Crystal record: Co6MnO8 (Fm-3m)

This crystal was derived from Ni6MnO8 (Fm-3m) by replacing Ni by Co.

How was it computed?
We optimised the atoms and lattice with plane-wave PBE in VASP, keeping the symmetry. For comparison we relaxed it with the machine-learned potential PET-OMat-S.

Computing times, on virtual CPUs of a shared server
Method | k-points | One run
PBE (VASP) | 7×7×7 | 3.1 min on 4 CPUs
PET-OMat-S | n/a | under 1 s on 1 CPU
One run is the wall time to compute the 15-atom cell from scratch, at fixed geometry with those k-points, plus any analysis of its bands, orbitals and charges, which differs between methods.

The density of states is a broadened average over interpolated bands, and can be 20% or more from the value at the Fermi level itself. PBE often misses the gap of magnetic compounds like this one. The formation energy's elemental references include antiferromagnetic fcc Mn. Bulk Co6MnO8 was computed with parallel spins. At its relaxed geometry under PBE, the lower of two antiparallel starts ends about 125 meV per magnetic atom lower, so the moment, gap and stability given are not the ground state's.

Where are the atoms?
The crystal is cubic (Fm-3m). Its primitive cell in POSCAR format:
Co6MnO8
1.0
2.9848 4.2212 -2.9848
2.9848 4.2212 2.9848
5.9696 0 0
O Mn Co
8 1 6
Direct
0.773 0.773 0.227
0.773 0.227 0.773
0.227 0.773 0.227
0.773 0.227 0.227
0.227 0.773 0.773
0.227 0.227 0.773
0.25 0.25 0.25
0.75 0.75 0.75
0 0 0
0 0 0.5
0 0.5 0
0.5 0 0.5
0.5 0 0
0 0.5 0.5
0.5 0.5 0

What is known of its stability?
At 0 K, PET-OMat-S finds no imaginary vibration at the zone centre.

What does the calculation predict?
Property | PBE | PET-OMat-S
Formation energy (eV/atom) | −0.811 | n/a
Spin moment per atom (μB) | 1.31 | n/a
Volume per atom (Å³) | 10.03 | 10.42
Bulk modulus (GPa) | n/a | 145
Density of states within 0.4 eV of E_F (states/eV per atom) | 0.96 | n/a

It has no band gap in PBE, and the states at the Fermi level are mainly Co d. Local-orbital PBE in the program CP2K disagrees on the density of states within 0.4 eV of E_F, giving 0.71 states/eV per atom.